Relaxed structures: Ga6NP3As2

One point defect at a time was put into Ga6NP3As2: As vacancy (site 1 of 2); P-on-As antisite (site 2 of 2). The perfect cell has 24 atoms. Its lattice was held, and the atoms relaxed.

A neutral As vacancy (site 1 of 2) in Ga6NP3As2 (Pm), 24-atom cell, spin-polarized, relaxed in r2SCAN:
23
Lattice="-6.5832 -3.8033 -0.0173 6.5832 -3.8033 0.0173 0.0245 -3.8033 9.2799" pbc="T T T"
Ga -0.023 -3.638 0.149
Ga -0.023 -0.165 0.149
P -4.304 -3.826 0.62
P 2.279 -3.781 0.637
As -1.124 -5.705 0.821
Ga -1.003 -1.902 2.872
Ga -4.248 -3.79 2.983
Ga 2.335 -3.817 3.001
Ga -1.167 -5.705 3.259
As -5.394 -5.705 3.846
P -2.15 -7.693 3.939
As 1.165 -5.705 3.89
P -2.15 -3.716 3.939
Ga -2.387 -7.662 6.325
Ga 4.196 -7.551 6.342
Ga -5.325 -5.705 6.34
Ga 1.329 -5.705 6.336
N -3.357 -5.705 6.908
N 3.278 -5.705 6.968
P -0.017 -7.568 7.066
P -0.017 -3.841 7.066
Ga -3.549 -5.705 8.824
Ga 3.338 -5.705 8.948

A neutral As vacancy (site 1 of 2) in Ga6NP3As2 (Pm), 24-atom cell, spin-polarized, relaxed in PBEsol:
23
Lattice="-6.5666 -3.7968 -0.0192 6.5666 -3.7968 0.0192 0.0272 -3.7968 9.267" pbc="T T T"
Ga -0.032 -3.618 0.161
Ga -0.032 -0.179 0.161
P -4.294 -3.824 0.618
P 2.273 -3.77 0.638
As -1.124 -5.695 0.825
Ga -0.988 -1.898 2.82
Ga -4.23 -3.784 2.979
Ga 2.337 -3.809 2.998
Ga -1.177 -5.695 3.263
As -5.382 -5.695 3.843
P -2.133 -7.697 3.93
As 1.157 -5.695 3.882
P -2.133 -3.693 3.93
Ga -2.383 -7.648 6.315
Ga 4.184 -7.539 6.334
Ga -5.314 -5.695 6.343
Ga 1.329 -5.695 6.328
N -3.34 -5.695 6.889
N 3.274 -5.695 6.953
P -0.02 -7.552 7.063
P -0.02 -3.838 7.063
Ga -3.53 -5.695 8.811
Ga 3.334 -5.695 8.93

A neutral P-on-As antisite (site 2 of 2) in Ga6NP3As2 (Pm), 24-atom cell, relaxed in r2SCAN:
24
Lattice="-6.5832 -3.8033 -0.0173 6.5832 -3.8033 0.0173 0.0245 -3.8033 9.2799" pbc="T T T"
P -4.326 -3.797 0.604
P 2.257 -3.81 0.621
As -1.154 -5.705 0.792
As -1.161 -1.902 0.795
Ga -4.337 -3.766 2.959
Ga 2.246 -3.84 2.976
Ga -1.102 -5.705 3.245
Ga 5.429 -5.705 3.259
As -5.422 -5.705 3.864
P 1.166 -5.705 3.879
P -2.255 -7.602 4.002
P -2.255 -3.808 4.002
Ga -5.231 -5.705 6.312
Ga 1.35 -5.705 6.277
Ga -2.392 -7.609 6.359
Ga 4.191 -7.605 6.376
P 0.029 -7.602 6.951
N -3.303 -5.705 6.961
N 3.271 -5.705 6.975
P 0.029 -3.808 6.951
Ga -3.296 -5.705 8.939
Ga 3.278 -5.705 8.964
Ga -6.514 -7.611 9.254
Ga 0.07 -7.603 9.271

A neutral P-on-As antisite (site 2 of 2) in Ga6NP3As2 (Pm), 24-atom cell, relaxed in PBEsol:
24
Lattice="-6.5666 -3.7968 -0.0192 6.5666 -3.7968 0.0192 0.0272 -3.7968 9.267" pbc="T T T"
P -4.312 -3.79 0.597
P 2.255 -3.804 0.617
As -1.155 -5.695 0.795
As -1.162 -1.898 0.801
Ga -4.324 -3.758 2.947
Ga 2.243 -3.835 2.966
Ga -1.096 -5.695 3.248
Ga 5.415 -5.695 3.265
As -5.404 -5.695 3.858
P 1.168 -5.695 3.876
P -2.251 -7.587 4
P -2.251 -3.803 4
Ga -5.213 -5.695 6.305
Ga 1.352 -5.695 6.269
Ga -2.39 -7.595 6.354
Ga 4.176 -7.592 6.373
P 0.028 -7.588 6.936
N -3.287 -5.695 6.946
P 0.028 -3.802 6.936
N 3.269 -5.695 6.962
Ga -3.283 -5.695 8.921
Ga 3.273 -5.695 8.948
Ga -6.495 -7.598 9.237
Ga 0.072 -7.589 9.257
